Tetragonal Hf4Pd2Ag5Au from first principles

Hf4Pd2Ag5Au was derived from Hf2PdAu3 (P4mm) by replacing 83.3% of the Au by Ag in an ordered pattern.

Method
Structure relaxed by r2SCAN in the program VASP. Relaxed separately: PBEsol (VASP), the machine-learned potential MACE-MPA-0 and optPBE-vdW (VASP).

Computing times, on virtual CPUs of a shared Intel Xeon server
Method | k-points | One run
r2SCAN (VASP) | 7×7×7 | 2.5 min on 6 CPUs
PBEsol (VASP) | 7×7×7 | 4.1 min on 2 CPUs
optPBE-vdW (VASP) | 7×7×7 | 4.1 min on 2 CPUs
MACE-MPA-0 | n/a | under 1 s on 1 CPU
One run is the wall time to compute the 12-atom cell from scratch, at fixed geometry with those k-points, plus any analysis of its bands, orbitals and charges, which differs between methods.

optPBE-vdW is a nonlocal van der Waals functional whose exchange was fitted to molecular dimers. The density of states is a broadened average over interpolated bands, and can be 20% or more from the value at the Fermi level itself.

Structure
{"space_group": "I4mm (No. 107)", "abc_angstrom": [4.945, 4.945, 17.543], "angles": [90, 90, 90], "sites": [["Pd", "4b", 0, 0.5, 0.167], ["Hf", "4b", 0, 0.5, 0.4992], ["Hf", "2a", 0, 0, 0.2412], ["Hf", "2a", 0, 0, 0.7438], ["Ag", "4b", 0, 0.5, 0.3315], ["Ag", "2a", 0, 0, 0.0835], ["Ag", "2a", 0, 0, 0.5821], ["Ag", "2a", 0, 0, 0.4119], ["Au", "2a", 0, 0, 0.9162]]}

Stability
At 0 K, MACE-MPA-0 finds no imaginary vibration in a supercell of 48 atoms. Its r2SCAN energy of mixing from Hf2PdAu3 and Hf2PdAg3 in the P4mm structure is −4 meV/atom.

Properties
Formation energy (eV/atom): r2SCAN gives −0.340, PBEsol gives −0.375, MACE-MPA-0 gives −0.331, optPBE-vdW gives −0.329
Volume per atom (Å³): r2SCAN gives 17.87, PBEsol gives 17.46, MACE-MPA-0 gives 18.31, optPBE-vdW gives 18.42
Bulk modulus (GPa): MACE-MPA-0 gives 140
Density of states within 0.4 eV of E_F (states/eV per atom): r2SCAN gives 0.37, PBEsol gives 0.40, optPBE-vdW gives 0.44

It has no band gap in r2SCAN.